Crystal record: Mg2ZrGeO6 (R3)

This crystal was derived from Mg2TiGeO6 (R3; itself made from MgTiO3 by substitution) by replacing Ti by Zr.

Method
We optimised the atoms and lattice with plane-wave LDA in VASP, keeping the symmetry. We then ran the hybrid r2SCAN0 (VASP) on the result. For comparison we relaxed it with the machine-learned potential SevenNet-0.

Computing times, on virtual CPUs of a shared server
Method | k-points | One run
LDA (VASP) | 6×6×6 | 1.9 min on 1 CPU
r2SCAN0 (VASP) | 3×3×3 | 9.9 min on 2 CPUs
SevenNet-0 | n/a | under 1 s on 1 CPU
One run is the wall time to compute the 10-atom cell from scratch, at fixed geometry with those k-points, plus any analysis of its bands, orbitals and charges, which differs between methods.

Structure
data_Mg2ZrGeO6
_symmetry_space_group_name_H-M 'R3'
_symmetry_Int_Tables_number 146
_cell_length_a 5.117
_cell_length_b 5.117
_cell_length_c 13.566
_cell_angle_alpha 90
_cell_angle_beta 90
_cell_angle_gamma 120
loop_
_atom_site_label
_atom_site_fract_x
_atom_site_fract_y
_atom_site_fract_z
O1 0.3272 0.2904 0.2496
O2 0.3879 0.0373 0.0889
Mg1 0 0 0.6411
Mg2 0 0 0.3537
Zr1 0 0 0.138
Ge1 0 0 0.8517

Mg has 6 O at 2.00 to 2.14 Å; Zr has 6 O at 2.01 to 2.19 Å; Ge has 6 O at 1.86 to 1.97 Å.

Stability
At 0 K, SevenNet-0 finds no imaginary vibration in a supercell of 80 atoms.

Properties
Band gap (eV): LDA gives 4.19, r2SCAN0 gives 7.20
Formation energy (eV/atom): LDA gives −3.001, SevenNet-0 gives −2.585
Volume per atom (Å³): LDA gives 10.25, SevenNet-0 gives 11.01
Bulk modulus (GPa): SevenNet-0 gives 139
Harmonic-mean electron mass (m_e): LDA gives 0.608

In LDA the gap is nearly direct; the valence edge is mainly O p; the conduction edge is mainly Zr d, O s and Ge s.